Computed properties of Hf2VS3Te3 (P3m1)

Hf2VS3Te3 was built from Hf2NbS3Te3 (P3m1; itself made from HfS2 by substitution) by replacing Nb by V.

How was it computed?
Structure relaxed by rVV10 in our DFT code. Relaxed separately: r2SCAN+rVV10 (our DFT code).

Computing times, on virtual CPUs of a shared AMD EPYC server
Method | k-points | One run
rVV10 (our DFT code) | 9×9×2 | 1.8 min on 1 CPU
r2SCAN+rVV10 (our DFT code) | 9×9×2 | 61 s on 2 CPUs
PBEsol+DMFT (w2dynamics) | 10×10×2 | not given
One run is the wall time to compute the 9-atom cell from scratch, at fixed geometry with those k-points, plus any analysis of its bands, orbitals and charges, which differs between methods. DMFT's k-points and times are for primitive cells, which can have fewer atoms, and one run covers its bands and all the iterations of its loop.

The formation energy's elemental references include the S8 molecule. Bulk Hf2VS3Te3 was computed with parallel spins. At its relaxed geometry under rVV10, the lower of two antiparallel starts ends within 15 meV per magnetic atom, so the true order is left open. The geometry comes from the rVV10 functional, which tends to make lattice constants too large, by up to about 3%.

Where are the atoms?
data_Hf2VS3Te3
_symmetry_space_group_name_H-M 'P3m1'
_symmetry_Int_Tables_number 156
_cell_length_a 3.729
_cell_length_b 3.729
_cell_length_c 18.961
_cell_angle_alpha 90
_cell_angle_beta 90
_cell_angle_gamma 120
loop_
_atom_site_label
_atom_site_fract_x
_atom_site_fract_y
_atom_site_fract_z
S1 0.3333 0.6667 0.0793
S2 0.3333 0.6667 0.402
S3 0.6667 0.3333 0.9283
V1 0 0 0.3465
Te1 0.6667 0.3333 0.2491
Te2 0.6667 0.3333 0.563
Te3 0.3333 0.6667 0.7641
Hf1 0 0 0.0041
Hf2 0 0 0.6635

What does the calculation predict?
Property | Method and value
Formation energy (eV/atom) | rVV10 gives −0.982, r2SCAN+rVV10 gives −1.171
Spin moment per atom (μB) | rVV10 gives 0.14, r2SCAN+rVV10 gives 0.14
Volume per atom (Å³) | rVV10 gives 25.37, r2SCAN+rVV10 gives 24.99
Bulk modulus (GPa) | rVV10 gives 32

It has no band gap in rVV10, and the states at the Fermi level are mainly V d, Hf d and Te p. The hybrid HSE06 in the program VASP has no result, as it failed a test of convergence. Dynamical mean-field theory (PBEsol+DMFT in w2dynamics; U = 4.9 eV and J = 0.64 eV on V d; a static U of 3 eV on S p and 2 eV on Te p) describes the paramagnet at 600 K. Such results depend on U and J, and some true Mott insulators stay metals. The paramagnet is a metal whose quasiparticles are damped, so its mass enhancement is rough. It has a mass enhancement of 2.8 and unscreened d moments of up to 1.7 μB.

What is known of its stability?
At 0 K, rVV10 finds no imaginary vibration at the zone centre, though r2SCAN+rVV10 finds it unstable, with imaginary vibration at the zone centre (down to 54i cm⁻¹).